Relaxed structures: ScAuIn

In ScAuIn, every In atom was replaced by Al, Ga or Sn. Each began in the structure of ScAuIn, and the atoms and the lattice relaxed within its symmetry.

ScAuIn (P-62m), relaxed in PBEsol (our DFT code):
{"group": "P-62m", "cell": {"a": 7.605, "c": 3.578}, "sites": [["Au", "1a", 0, 0, 0], ["Au", "2d", "1/3", "2/3", 0.5], ["In", "3g", 0, 0.7241, 0.5], ["Sc", "3f", 0, 0.3932, 0]]}

ScAuIn (P-62m), relaxed in optPBE-vdW (VASP):
{"group": "P-62m", "cell": {"a": 7.736, "c": 3.647}, "sites": [["Au", "1a", 0, 0, 0], ["Au", "2d", "1/3", "2/3", 0.5], ["In", "3g", 0, 0.7237, 0.5], ["Sc", "3f", 0, 0.3924, 0]]}

ScAuIn (P-62m), relaxed in HSE12s (our DFT code):
{"group": "P-62m", "cell": {"a": 7.664, "c": 3.621}, "sites": [["Au", "1a", 0, 0, 0], ["Au", "2d", "1/3", "2/3", 0.5], ["In", "3g", 0, 0.7255, 0.5], ["Sc", "3f", 0, 0.3933, 0]]}

ScAuIn (P-62m), relaxed in HSE06 (our DFT code):
{"group": "P-62m", "cell": {"a": 7.66, "c": 3.618}, "sites": [["Au", "1a", 0, 0, 0], ["Au", "2d", "1/3", "2/3", 0.5], ["In", "3g", 0, 0.7252, 0.5], ["Sc", "3f", 0, 0.3931, 0]]}

ScAuIn (P-62m), relaxed in BLYP (SIESTA):
{"group": "P-62m", "cell": {"a": 7.851, "c": 3.724}, "sites": [["Au", "1a", 0, 0, 0], ["Au", "2d", "1/3", "2/3", 0.5], ["In", "3g", 0, 0.7231, 0.5], ["Sc", "3f", 0, 0.3926, 0]]}

ScAuAl (P-62m), relaxed in PBEsol (our DFT code):
{"group": "P-62m", "cell": {"a": 7.267, "c": 3.551}, "sites": [["Al", "3g", 0, 0.734, 0.5], ["Au", "1a", 0, 0, 0], ["Au", "2d", "1/3", "2/3", 0.5], ["Sc", "3f", 0, 0.3986, 0]]}

ScAuAl (P-62m), relaxed in optPBE-vdW (VASP):
{"group": "P-62m", "cell": {"a": 7.346, "c": 3.618}, "sites": [["Al", "3g", 0, 0.7345, 0.5], ["Au", "1a", 0, 0, 0], ["Au", "2d", "1/3", "2/3", 0.5], ["Sc", "3f", 0, 0.3986, 0]]}

ScAuAl (P-62m), relaxed in HSE12s (our DFT code):
{"group": "P-62m", "cell": {"a": 7.327, "c": 3.565}, "sites": [["Al", "3g", 0, 0.7347, 0.5], ["Au", "1a", 0, 0, 0], ["Au", "2d", "1/3", "2/3", 0.5], ["Sc", "3f", 0, 0.3981, 0]]}

ScAuAl (P-62m), relaxed in HSE06 (our DFT code):
{"group": "P-62m", "cell": {"a": 7.326, "c": 3.562}, "sites": [["Al", "3g", 0, 0.7344, 0.5], ["Au", "1a", 0, 0, 0], ["Au", "2d", "1/3", "2/3", 0.5], ["Sc", "3f", 0, 0.3978, 0]]}

ScAuGa (P-62m), relaxed in PBEsol (our DFT code):
{"group": "P-62m", "cell": {"a": 7.284, "c": 3.488}, "sites": [["Au", "1a", 0, 0, 0], ["Au", "2d", "1/3", "2/3", 0.5], ["Ga", "3g", 0, 0.726, 0.5], ["Sc", "3f", 0, 0.3923, 0]]}

ScAuGa (P-62m), relaxed in optPBE-vdW (VASP):
{"group": "P-62m", "cell": {"a": 7.402, "c": 3.554}, "sites": [["Au", "1a", 0, 0, 0], ["Au", "2d", "1/3", "2/3", 0.5], ["Ga", "3g", 0, 0.7254, 0.5], ["Sc", "3f", 0, 0.3914, 0]]}

ScAuGa (P-62m), relaxed in HSE12s (our DFT code):
{"group": "P-62m", "cell": {"a": 7.35, "c": 3.52}, "sites": [["Au", "1a", 0, 0, 0], ["Au", "2d", "1/3", "2/3", 0.5], ["Ga", "3g", 0, 0.7268, 0.5], ["Sc", "3f", 0, 0.3919, 0]]}

ScAuGa (P-62m), relaxed in HSE06 (our DFT code):
{"group": "P-62m", "cell": {"a": 7.344, "c": 3.519}, "sites": [["Au", "1a", 0, 0, 0], ["Au", "2d", "1/3", "2/3", 0.5], ["Ga", "3g", 0, 0.7266, 0.5], ["Sc", "3f", 0, 0.3919, 0]]}

ScAuSn (P-62m), unstable to distortion according to a learned potential, relaxed in PBEsol (our DFT code):
{"group": "P-62m", "cell": {"a": 7.311, "c": 4.015}, "sites": [["Au", "1a", 0, 0, 0], ["Au", "2d", "1/3", "2/3", 0.5], ["Sc", "3f", 0, 0.3944, 0], ["Sn", "3g", 0, 0.7302, 0.5]]}

ScAuSn (P-62m), unstable to distortion according to a learned potential, relaxed in optPBE-vdW (VASP):
{"group": "P-62m", "cell": {"a": 7.456, "c": 4.07}, "sites": [["Au", "1a", 0, 0, 0], ["Au", "2d", "1/3", "2/3", 0.5], ["Sc", "3f", 0, 0.3921, 0], ["Sn", "3g", 0, 0.7286, 0.5]]}

ScAuSn (P-62m), unstable to distortion according to a learned potential, relaxed in HSE12s (our DFT code):
{"group": "P-62m", "cell": {"a": 7.304, "c": 4.109}, "sites": [["Au", "1a", 0, 0, 0], ["Au", "2d", "1/3", "2/3", 0.5], ["Sc", "3f", 0, 0.3983, 0], ["Sn", "3g", 0, 0.7318, 0.5]]}

ScAuSn (P-62m), unstable to distortion according to a learned potential, relaxed in HSE06 (our DFT code):
{"group": "P-62m", "cell": {"a": 7.294, "c": 4.114}, "sites": [["Au", "1a", 0, 0, 0], ["Au", "2d", "1/3", "2/3", 0.5], ["Sc", "3f", 0, 0.3992, 0], ["Sn", "3g", 0, 0.7319, 0.5]]}

ScAuSn (P-62m), unstable to distortion according to a learned potential, relaxed in BLYP (SIESTA):
{"group": "P-62m", "cell": {"a": 7.589, "c": 4.156}, "sites": [["Au", "1a", 0, 0, 0], ["Au", "2d", "1/3", "2/3", 0.5], ["Sc", "3f", 0, 0.3904, 0], ["Sn", "3g", 0, 0.7285, 0.5]]}

ScAuAl (P-62m), held on the lattice of ScAuIn, relaxed in r2SCAN (our DFT code):
{"group": "P-62m", "cell": {"a": 7.64, "c": 3.632}, "sites": [["Al", "3g", 0, 0.7354, 0.5], ["Au", "1a", 0, 0, 0], ["Au", "2d", "1/3", "2/3", 0.5], ["Sc", "3f", 0, 0.397, 0]]}

ScAuAl (P-62m), held on the lattice of ScAuIn, relaxed in PBEsol (our DFT code):
{"group": "P-62m", "cell": {"a": 7.605, "c": 3.578}, "sites": [["Al", "3g", 0, 0.7332, 0.5], ["Au", "1a", 0, 0, 0], ["Au", "2d", "1/3", "2/3", 0.5], ["Sc", "3f", 0, 0.3958, 0]]}

ScAuAl (P-62m), held on the lattice of ScAuIn, relaxed in optPBE-vdW (VASP):
{"group": "P-62m", "cell": {"a": 7.736, "c": 3.647}, "sites": [["Al", "3g", 0, 0.733, 0.5], ["Au", "1a", 0, 0, 0], ["Au", "2d", "1/3", "2/3", 0.5], ["Sc", "3f", 0, 0.3946, 0]]}

ScAuAl (P-62m), held on the lattice of ScAuIn, relaxed in HSE12s (our DFT code):
{"group": "P-62m", "cell": {"a": 7.664, "c": 3.621}, "sites": [["Al", "3g", 0, 0.7345, 0.5], ["Au", "1a", 0, 0, 0], ["Au", "2d", "1/3", "2/3", 0.5], ["Sc", "3f", 0, 0.3954, 0]]}

ScAuAl (P-62m), held on the lattice of ScAuIn, relaxed in HSE06 (our DFT code):
{"group": "P-62m", "cell": {"a": 7.66, "c": 3.619}, "sites": [["Al", "3g", 0, 0.7344, 0.5], ["Au", "1a", 0, 0, 0], ["Au", "2d", "1/3", "2/3", 0.5], ["Sc", "3f", 0, 0.3954, 0]]}
